Relaxed structures: In3Y4BN8

Hydrostatic pressure was applied to In3Y4BN8. The atoms and the lattice relaxed at each pressure.

In3Y4BN8 (P3m1), unstable to distortion according to a learned potential, relaxed in HSE06 (VASP):
{"group": "P3m1", "cell": {"a": 3.633, "c": 22.089}, "sites": [["B", "1b", "1/3", "2/3", 0.5162], ["In", "1b", "1/3", "2/3", 0.2643], ["In", "1b", "1/3", "2/3", 0.7302], ["In", "1c", "2/3", "1/3", 0.603], ["N", "1b", "1/3", "2/3", 0.0969], ["N", "1b", "1/3", "2/3", 0.3614], ["N", "1b", "1/3", "2/3", 0.5803], ["N", "1b", "1/3", "2/3", 0.8276], ["N", "1c", "2/3", "1/3", 0.2341], ["N", "1c", "2/3", "1/3", 0.4968], ["N", "1c", "2/3", "1/3", 0.7013], ["N", "1c", "2/3", "1/3", 0.9608], ["Y", "1b", "1/3", "2/3", 0.9943], ["Y", "1c", "2/3", "1/3", 0.1312], ["Y", "1c", "2/3", "1/3", 0.3933], ["Y", "1c", "2/3", "1/3", 0.8582]]}

In3Y4BN8 (P3m1), at 2.5 GPa, relaxed in HSE06 (VASP):
{"group": "P3m1", "cell": {"a": 3.607, "c": 21.987}, "sites": [["B", "1b", "1/3", "2/3", 0.5157], ["In", "1b", "1/3", "2/3", 0.2643], ["In", "1b", "1/3", "2/3", 0.7303], ["In", "1c", "2/3", "1/3", 0.6032], ["N", "1b", "1/3", "2/3", 0.0969], ["N", "1b", "1/3", "2/3", 0.3612], ["N", "1b", "1/3", "2/3", 0.5801], ["N", "1b", "1/3", "2/3", 0.8276], ["N", "1c", "2/3", "1/3", 0.2342], ["N", "1c", "2/3", "1/3", 0.4966], ["N", "1c", "2/3", "1/3", 0.7015], ["N", "1c", "2/3", "1/3", 0.9608], ["Y", "1b", "1/3", "2/3", 0.9946], ["Y", "1c", "2/3", "1/3", 0.1314], ["Y", "1c", "2/3", "1/3", 0.3933], ["Y", "1c", "2/3", "1/3", 0.8584]]}

In3Y4BN8 (P3m1), at 2.5 GPa, relaxed in PBEsol (VASP):
{"group": "P3m1", "cell": {"a": 3.603, "c": 21.879}, "sites": [["B", "1b", "1/3", "2/3", 0.5141], ["In", "1b", "1/3", "2/3", 0.2641], ["In", "1b", "1/3", "2/3", 0.7307], ["In", "1c", "2/3", "1/3", 0.603], ["N", "1b", "1/3", "2/3", 0.097], ["N", "1b", "1/3", "2/3", 0.3615], ["N", "1b", "1/3", "2/3", 0.5793], ["N", "1b", "1/3", "2/3", 0.8284], ["N", "1c", "2/3", "1/3", 0.2341], ["N", "1c", "2/3", "1/3", 0.4967], ["N", "1c", "2/3", "1/3", 0.7019], ["N", "1c", "2/3", "1/3", 0.9613], ["Y", "1b", "1/3", "2/3", 0.9945], ["Y", "1c", "2/3", "1/3", 0.1312], ["Y", "1c", "2/3", "1/3", 0.3935], ["Y", "1c", "2/3", "1/3", 0.8587]]}

In3Y4BN8 (P3m1), at 2.5 GPa, relaxed in r2SCAN (VASP):
{"group": "P3m1", "cell": {"a": 3.63, "c": 21.967}, "sites": [["B", "1b", "1/3", "2/3", 0.5157], ["In", "1b", "1/3", "2/3", 0.2643], ["In", "1b", "1/3", "2/3", 0.7299], ["In", "1c", "2/3", "1/3", 0.6028], ["N", "1b", "1/3", "2/3", 0.097], ["N", "1b", "1/3", "2/3", 0.3616], ["N", "1b", "1/3", "2/3", 0.5801], ["N", "1b", "1/3", "2/3", 0.8275], ["N", "1c", "2/3", "1/3", 0.2345], ["N", "1c", "2/3", "1/3", 0.4973], ["N", "1c", "2/3", "1/3", 0.7015], ["N", "1c", "2/3", "1/3", 0.9608], ["Y", "1b", "1/3", "2/3", 0.9942], ["Y", "1c", "2/3", "1/3", 0.1313], ["Y", "1c", "2/3", "1/3", 0.3936], ["Y", "1c", "2/3", "1/3", 0.8578]]}

In3Y4BN8 (P3m1), at 5 GPa, relaxed in HSE06 (VASP):
{"group": "P3m1", "cell": {"a": 3.584, "c": 21.891}, "sites": [["B", "1b", "1/3", "2/3", 0.5152], ["In", "1b", "1/3", "2/3", 0.2642], ["In", "1b", "1/3", "2/3", 0.7304], ["In", "1c", "2/3", "1/3", 0.6034], ["N", "1b", "1/3", "2/3", 0.097], ["N", "1b", "1/3", "2/3", 0.361], ["N", "1b", "1/3", "2/3", 0.5799], ["N", "1b", "1/3", "2/3", 0.8276], ["N", "1c", "2/3", "1/3", 0.2342], ["N", "1c", "2/3", "1/3", 0.4965], ["N", "1c", "2/3", "1/3", 0.7016], ["N", "1c", "2/3", "1/3", 0.9609], ["Y", "1b", "1/3", "2/3", 0.9947], ["Y", "1c", "2/3", "1/3", 0.1316], ["Y", "1c", "2/3", "1/3", 0.3933], ["Y", "1c", "2/3", "1/3", 0.8586]]}

In3Y4BN8 (P3m1), at 5 GPa, relaxed in PBEsol (VASP):
{"group": "P3m1", "cell": {"a": 3.579, "c": 21.784}, "sites": [["B", "1b", "1/3", "2/3", 0.5136], ["In", "1b", "1/3", "2/3", 0.264], ["In", "1b", "1/3", "2/3", 0.7307], ["In", "1c", "2/3", "1/3", 0.6032], ["N", "1b", "1/3", "2/3", 0.097], ["N", "1b", "1/3", "2/3", 0.3613], ["N", "1b", "1/3", "2/3", 0.5792], ["N", "1b", "1/3", "2/3", 0.8283], ["N", "1c", "2/3", "1/3", 0.2342], ["N", "1c", "2/3", "1/3", 0.4966], ["N", "1c", "2/3", "1/3", 0.702], ["N", "1c", "2/3", "1/3", 0.9613], ["Y", "1b", "1/3", "2/3", 0.9947], ["Y", "1c", "2/3", "1/3", 0.1314], ["Y", "1c", "2/3", "1/3", 0.3935], ["Y", "1c", "2/3", "1/3", 0.8589]]}

In3Y4BN8 (P3m1), at 5 GPa, relaxed in r2SCAN (VASP):
{"group": "P3m1", "cell": {"a": 3.606, "c": 21.866}, "sites": [["B", "1b", "1/3", "2/3", 0.5152], ["In", "1b", "1/3", "2/3", 0.2642], ["In", "1b", "1/3", "2/3", 0.73], ["In", "1c", "2/3", "1/3", 0.6031], ["N", "1b", "1/3", "2/3", 0.0971], ["N", "1b", "1/3", "2/3", 0.3614], ["N", "1b", "1/3", "2/3", 0.5799], ["N", "1b", "1/3", "2/3", 0.8275], ["N", "1c", "2/3", "1/3", 0.2346], ["N", "1c", "2/3", "1/3", 0.4971], ["N", "1c", "2/3", "1/3", 0.7017], ["N", "1c", "2/3", "1/3", 0.9608], ["Y", "1b", "1/3", "2/3", 0.9943], ["Y", "1c", "2/3", "1/3", 0.1314], ["Y", "1c", "2/3", "1/3", 0.3936], ["Y", "1c", "2/3", "1/3", 0.858]]}

In3Y4BN8 (P3m1), at 10 GPa, relaxed in HSE06 (VASP):
{"group": "P3m1", "cell": {"a": 3.542, "c": 21.72}, "sites": [["B", "1b", "1/3", "2/3", 0.5143], ["In", "1b", "1/3", "2/3", 0.264], ["In", "1b", "1/3", "2/3", 0.7306], ["In", "1c", "2/3", "1/3", 0.6038], ["N", "1b", "1/3", "2/3", 0.097], ["N", "1b", "1/3", "2/3", 0.3607], ["N", "1b", "1/3", "2/3", 0.5796], ["N", "1b", "1/3", "2/3", 0.8275], ["N", "1c", "2/3", "1/3", 0.2343], ["N", "1c", "2/3", "1/3", 0.4962], ["N", "1c", "2/3", "1/3", 0.7018], ["N", "1c", "2/3", "1/3", 0.9609], ["Y", "1b", "1/3", "2/3", 0.995], ["Y", "1c", "2/3", "1/3", 0.1319], ["Y", "1c", "2/3", "1/3", 0.3933], ["Y", "1c", "2/3", "1/3", 0.8589]]}

In3Y4BN8 (P3m1), at 10 GPa, relaxed in PBEsol (VASP):
{"group": "P3m1", "cell": {"a": 3.537, "c": 21.594}, "sites": [["B", "1b", "1/3", "2/3", 0.5127], ["In", "1b", "1/3", "2/3", 0.2638], ["In", "1b", "1/3", "2/3", 0.7308], ["In", "1c", "2/3", "1/3", 0.6036], ["N", "1b", "1/3", "2/3", 0.0972], ["N", "1b", "1/3", "2/3", 0.361], ["N", "1b", "1/3", "2/3", 0.5788], ["N", "1b", "1/3", "2/3", 0.8283], ["N", "1c", "2/3", "1/3", 0.2344], ["N", "1c", "2/3", "1/3", 0.4963], ["N", "1c", "2/3", "1/3", 0.7023], ["N", "1c", "2/3", "1/3", 0.9614], ["Y", "1b", "1/3", "2/3", 0.995], ["Y", "1c", "2/3", "1/3", 0.1318], ["Y", "1c", "2/3", "1/3", 0.3934], ["Y", "1c", "2/3", "1/3", 0.8591]]}

In3Y4BN8 (P3m1), at 10 GPa, relaxed in r2SCAN (VASP):
{"group": "P3m1", "cell": {"a": 3.563, "c": 21.692}, "sites": [["B", "1b", "1/3", "2/3", 0.5143], ["In", "1b", "1/3", "2/3", 0.2641], ["In", "1b", "1/3", "2/3", 0.7301], ["In", "1c", "2/3", "1/3", 0.6034], ["N", "1b", "1/3", "2/3", 0.0972], ["N", "1b", "1/3", "2/3", 0.3611], ["N", "1b", "1/3", "2/3", 0.5796], ["N", "1b", "1/3", "2/3", 0.8274], ["N", "1c", "2/3", "1/3", 0.2348], ["N", "1c", "2/3", "1/3", 0.4969], ["N", "1c", "2/3", "1/3", 0.7019], ["N", "1c", "2/3", "1/3", 0.9609], ["Y", "1b", "1/3", "2/3", 0.9947], ["Y", "1c", "2/3", "1/3", 0.1318], ["Y", "1c", "2/3", "1/3", 0.3936], ["Y", "1c", "2/3", "1/3", 0.8583]]}
